Relaxed structures: ScFe3Pt3P4

In ScFe3Pt3P4, the spins of the Fe atoms were started parallel, alternating in sign from one plane of Fe to the next, or absent. Indices refer to the conventional cell of the ordered crystal (Amm2). The atoms, the lattice and the sizes of the moments relaxed in each state.

ScFe3Pt3P4 (Amm2), spins alternating (001) planes, relaxed in PBE (VASP):
{"group": "Amm2", "cell": {"a": 3.609, "b": 7.038, "c": 11.676}, "sites": [["Fe", "2b", 0.5, 0, 0.7868], ["Fe", "4d", 0, 0.203, 0.2766], ["P", "2a", 0, 0, 0.6822], ["P", "2b", 0.5, 0, 0.2106], ["P", "4e", 0.5, 0.2423, 0.3933], ["Pt", "2a", 0, 0, 0.4755], ["Pt", "4e", 0.5, 0.2366, 0.5946], ["Sc", "2a", 0, 0, 0.9824]]}

ScFe3Pt3P4 (Amm2), no spin, relaxed in PBE (VASP):
{"group": "Amm2", "cell": {"a": 3.598, "b": 7.02, "c": 11.706}, "sites": [["Fe", "2b", 0.5, 0, 0.2128], ["Fe", "4d", 0, 0.2047, 0.7235], ["P", "2a", 0, 0, 0.3176], ["P", "2b", 0.5, 0, 0.7886], ["P", "4e", 0.5, 0.2415, 0.607], ["Pt", "2a", 0, 0, 0.5239], ["Pt", "4e", 0.5, 0.2373, 0.4058], ["Sc", "2a", 0, 0, 0.0179]]}
